Relaxed structures: GaAlO3

The outermost plane of Ga on both faces of a (0001) film of GaAlO3 was replaced by Sc, Y or Bi. The film has 20 atoms in its cell. They relaxed, at the in-plane lattice that an earlier step gave it.

A (0001) film of GaAlO3, about 9 Å thick, relaxed in PBE (VASP):
20
Lattice="4.9321 0 0 -2.466 4.2713 0 0 0 21.2367" pbc="T T F"
Ga 0 2.848 7.134
O 3.391 0.104 7.291
O 0.861 1.283 7.291
O 3.147 2.885 7.291
Al 2.466 1.424 8.19
Al 0 0 8.429
O 1.667 0.121 9.438
O 3.994 1.383 9.438
O 1.737 2.767 9.438
Ga 0 2.848 10.319
Ga 2.466 1.424 10.918
O 0.729 1.504 11.799
O -1.528 2.888 11.799
O 0.799 4.15 11.799
Al 0 0 12.808
Al 0 2.848 13.046
O -0.681 1.387 13.945
O 1.605 2.989 13.945
O -0.925 4.167 13.945
Ga 2.466 1.424 14.103

A (0001) film of GaAlO3, about 9 Å thick, with Sc for the outermost Ga, relaxed in PBE (VASP):
20
Lattice="4.9321 0 0 -2.466 4.2713 0 0 0 19.9701" pbc="T T F"
Sc 0 2.848 6.15
O 3.416 0.161 6.639
O 0.898 1.233 6.639
O 3.085 2.878 6.639
Al 2.466 1.424 7.586
Al 0 0 7.796
O 1.669 0.117 8.803
O 3.996 1.387 8.803
O 1.733 2.767 8.803
Ga 0 2.848 9.657
Ga 2.466 1.424 10.313
O 0.733 1.504 11.167
O -1.53 2.885 11.167
O 0.797 4.154 11.167
Al 0 0 12.175
Al 0 2.848 12.384
O -0.619 1.394 13.331
O 1.568 3.039 13.331
O -0.95 4.11 13.331
Sc 2.466 1.424 13.82

A (0001) film of GaAlO3, about 9 Å thick, with Y for the outermost Ga, relaxed in PBE (VASP):
20
Lattice="4.9321 0 0 -2.466 4.2713 0 0 0 19.9701" pbc="T T F"
Y 0 2.848 5.935
O 3.454 0.233 6.613
O 0.941 1.164 6.613
O 3.004 2.875 6.613
Al 2.466 1.424 7.594
Al 0 0 7.788
O 1.671 0.112 8.8
O 3.999 1.391 8.8
O 1.728 2.768 8.8
Ga 0 2.848 9.651
Ga 2.466 1.424 10.319
O 0.739 1.504 11.17
O -1.533 2.88 11.17
O 0.795 4.159 11.17
Al 0 0 12.182
Al 0 2.848 12.376
O -0.537 1.397 13.357
O 1.525 3.107 13.357
O -0.988 4.038 13.357
Y 2.466 1.424 14.035

A (0001) film of GaAlO3, about 9 Å thick, with Bi for the outermost Ga, relaxed in PBE (VASP):
20
Lattice="4.9321 0 0 -2.466 4.2713 0 0 0 19.9701" pbc="T T F"
Bi 0 2.848 5.638
O 3.398 0.131 6.666
O 0.88 1.263 6.666
O 3.12 2.878 6.666
Al 2.466 1.424 7.624
Al 0 0 7.84
O 1.656 0.137 8.816
O 3.985 1.366 8.816
O 1.756 2.768 8.816
Ga 0 2.848 9.6
Ga 2.466 1.424 10.37
O 0.71 1.503 11.155
O -1.519 2.905 11.155
O 0.81 4.134 11.155
Al 0 0 12.13
Al 0 2.848 12.346
O -0.654 1.394 13.304
O 1.586 3.008 13.304
O -0.932 4.141 13.304
Bi 2.466 1.424 14.332
